Relaxed structures: Ta2NbGe6

Films of Ta2NbGe6 with (001) faces were cut to different thicknesses. Each has the bulk's composition, and bare surfaces. Indices refer to the conventional cell of the ordered crystal (C222). On the hexagonal axes of the simpler crystal in which Nb and Ta aren't told apart, (001) is of the type {0001}. The in-plane lattice was held at the bulk's, and all atoms relaxed.

The (001) surface of Ta2NbGe6 (C222), 6.8 Å film, relaxed in PBEsol (GPAW):
9
Lattice="4.937 0 0 -2.4681 4.2754 0 0 0 17.5205" pbc="T T F"
Ge 3.621 0.793 6.359
Ge -1.152 3.482 6.359
Ta 1.234 2.138 6.637
Ge 1.185 0.684 8.76
Nb -1.234 2.138 8.76
Ge 1.284 3.591 8.76
Ta 2.469 0 10.884
Ge -0.028 1.536 11.161
Ge 2.497 2.739 11.161

The (001) surface of Ta2NbGe6 (C222), 20.3 Å film, relaxed in PBEsol (GPAW):
27
Lattice="4.937 0 0 -2.4681 4.2754 0 0 0 31.0263" pbc="T T F"
Ge 3.657 0.828 6.318
Ge -1.188 3.448 6.318
Ta 1.234 2.138 6.627
Ge 1.21 0.647 8.698
Ge 1.259 3.628 8.698
Nb -1.234 2.138 8.805
Ta 2.469 0 11.017
Ge 0.027 1.404 10.985
Ge 2.442 2.872 10.985
Ge 3.73 0.71 13.254
Ta 1.234 2.138 13.263
Ge -1.261 3.566 13.254
Ge 1.208 0.697 15.513
Nb -1.234 2.138 15.513
Ge 1.261 3.578 15.513
Ta 2.469 0 17.763
Ge -0.011 1.4 17.773
Ge 2.48 2.875 17.773
Ge 3.708 0.679 20.041
Ta 1.234 2.138 20.009
Ge -1.239 3.596 20.041
Nb -1.234 2.138 22.221
Ge 1.166 0.724 22.329
Ge 1.303 3.551 22.329
Ta 2.469 0 24.399
Ge -0.077 1.522 24.709
Ge 2.546 2.753 24.709
